Relaxed structures: MgCoZn11

One point defect at a time was put into MgCoZn11: Zn vacancy (next to 2 Co and 8 Zn); Zn vacancy (next to 1 Co, 2 Mg and 9 Zn); Zn vacancy (next to 1 Co, 1 Mg and 12 Zn). The perfect cell has 26 atoms. Its lattice was held, and the atoms relaxed.

MgCoZn11 (P-1), relaxed in r2SCAN:
{"group": "P-1", "cell": {"a": 5.032, "b": 6.409, "c": 6.755, "alpha": 82.13, "beta": 68.13, "gamma": 68.42}, "sites": [["Co", "1c", 0, 0.5, 0], ["Mg", "1a", 0, 0, 0], ["Zn", "1b", 0, 0, 0.5], ["Zn", "1e", 0.5, 0.5, 0], ["Zn", "1f", 0.5, 0, 0.5], ["Zn", "2i", 0.01, 0.3563, 0.6643], ["Zn", "2i", 0.2731, 0.2168, 0.212], ["Zn", "2i", 0.3274, 0.6438, 0.6641], ["Zn", "2i", 0.4846, 0.2168, 0.7876]]}

MgCoZn11 (P-1), relaxed in PBEsol:
{"group": "P-1", "cell": {"a": 5.008, "b": 6.37, "c": 6.752, "alpha": 82.15, "beta": 68.23, "gamma": 68.38}, "sites": [["Co", "1c", 0, 0.5, 0], ["Mg", "1a", 0, 0, 0], ["Zn", "1b", 0, 0, 0.5], ["Zn", "1e", 0.5, 0.5, 0], ["Zn", "1f", 0.5, 0, 0.5], ["Zn", "2i", 0.0072, 0.3566, 0.6642], ["Zn", "2i", 0.2729, 0.2162, 0.2119], ["Zn", "2i", 0.3275, 0.6435, 0.6643], ["Zn", "2i", 0.4852, 0.2163, 0.7883]]}

A neutral Zn vacancy (next to 2 Co and 8 Zn) in MgCoZn11 (P-1), 26-atom cell, relaxed in r2SCAN:
25
Lattice="-2.7177 0 -5.94 -2.5158 6.269 0.0182 7.3456 0 -6.0128" pbc="T T T"
Zn 4.702 1.986 -9.81
Zn 2.187 4.316 -9.78
Co 3.407 0.023 -8.916
Zn 2.38 2.144 -8.11
Zn -0.113 4.145 -8.087
Zn 4.842 1.258 -7.359
Zn -0.34 1.358 -7.263
Zn 2.311 5.002 -7.318
Zn -2.853 4.954 -7.225
Mg 2.314 0 -5.976
Zn 1.056 3.135 -5.967
Zn 3.586 3.095 -5.987
Zn -1.474 3.174 -5.947
Zn 4.965 1.315 -4.71
Zn 2.452 4.911 -4.671
Zn -0.199 1.267 -4.617
Zn -2.73 5.011 -4.575
Zn 2.225 2.124 -3.848
Zn -0.268 4.125 -3.825
Zn 3.673 0 -3.006
Co -1.295 6.246 -3.019
Zn -0.074 1.953 -2.154
Zn -2.59 4.283 -2.125
Mg 0 0 0
Zn -1.258 3.135 0.009

A neutral Zn vacancy (next to 2 Co and 8 Zn) in MgCoZn11 (P-1), 26-atom cell, relaxed in PBEsol:
25
Lattice="-2.704 0 -5.9023 -2.5039 6.2706 0.0185 7.3117 0 -5.9761" pbc="T T T"
Zn 4.668 2 -9.752
Zn 2.164 4.294 -9.73
Co 3.398 0.015 -8.877
Zn 2.357 2.135 -8.07
Zn -0.127 4.151 -8.038
Zn 4.83 1.25 -7.325
Zn 2.308 5.002 -7.287
Zn -0.329 1.355 -7.2
Zn -2.828 4.961 -7.163
Zn 3.566 3.09 -5.964
Mg 2.304 0 -5.939
Zn 1.052 3.135 -5.93
Zn -1.462 3.18 -5.896
Zn 4.932 1.309 -4.696
Zn 2.433 4.916 -4.659
Zn -0.204 1.269 -4.573
Zn -2.726 5.021 -4.535
Zn 2.231 2.12 -3.822
Zn -0.253 4.136 -3.79
Zn 3.656 0 -2.988
Co -1.294 6.255 -2.983
Zn -0.061 1.977 -2.13
Zn -2.564 4.27 -2.108
Mg 0 0 0
Zn -1.252 3.135 0.009

A neutral Zn vacancy (next to 1 Co, 2 Mg and 9 Zn) in MgCoZn11 (P-1), 26-atom cell, relaxed in r2SCAN:
25
Lattice="-2.7177 0 -5.94 -2.5158 6.269 0.0182 7.3456 0 -6.0128" pbc="T T T"
Zn 4.744 1.937 -9.923
Zn 1.907 4.062 -9.834
Co 0.973 6.214 -8.956
Zn 0.973 0.172 -8.825
Zn 2.593 2.166 -8.194
Zn -0.333 4.194 -8.04
Zn 2.211 4.781 -7.358
Zn 4.847 1.237 -7.311
Zn -0.532 1.593 -7.217
Zn -2.802 5.208 -6.966
Mg 2.471 0.024 -6.09
Mg 4.748 6.164 -6.075
Zn 3.55 3.063 -5.989
Zn 0.956 3.124 -5.884
Zn -3.934 3.192 -5.898
Zn -1.518 3.524 -5.618
Zn 0.019 0.878 -4.869
Zn 4.984 1.329 -4.717
Zn 2.334 4.962 -4.702
Zn 2.151 2.105 -3.837
Zn -0.129 4.393 -3.71
Zn -3.82 6.006 -3.108
Co 1.122 0.066 -2.823
Zn -0.2 2.091 -2.277
Zn -2.278 4.074 -2.245

A neutral Zn vacancy (next to 1 Co, 2 Mg and 9 Zn) in MgCoZn11 (P-1), 26-atom cell, relaxed in PBEsol:
25
Lattice="-2.704 0 -5.9023 -2.5039 6.2706 0.0185 7.3117 0 -5.9761" pbc="T T T"
Zn 4.708 1.955 -9.845
Zn 1.923 4.064 -9.774
Co 0.97 6.214 -8.905
Zn 0.966 0.146 -8.772
Zn 2.531 2.151 -8.126
Zn -0.317 4.185 -7.999
Zn 4.817 1.236 -7.269
Zn 2.209 4.795 -7.305
Zn -0.503 1.596 -7.18
Zn -2.792 5.211 -6.905
Mg 2.449 0.011 -6.039
Zn 3.539 3.067 -5.959
Mg 4.732 6.189 -6.035
Zn -3.919 3.19 -5.868
Zn 0.962 3.128 -5.841
Zn -1.508 3.5 -5.6
Zn 0.02 0.905 -4.832
Zn 4.952 1.325 -4.692
Zn 2.331 4.966 -4.679
Zn 2.174 2.097 -3.819
Zn -0.14 4.379 -3.685
Zn -3.804 6.016 -3.1
Co 1.12 0.065 -2.803
Zn -0.186 2.102 -2.252
Zn -2.293 4.083 -2.238
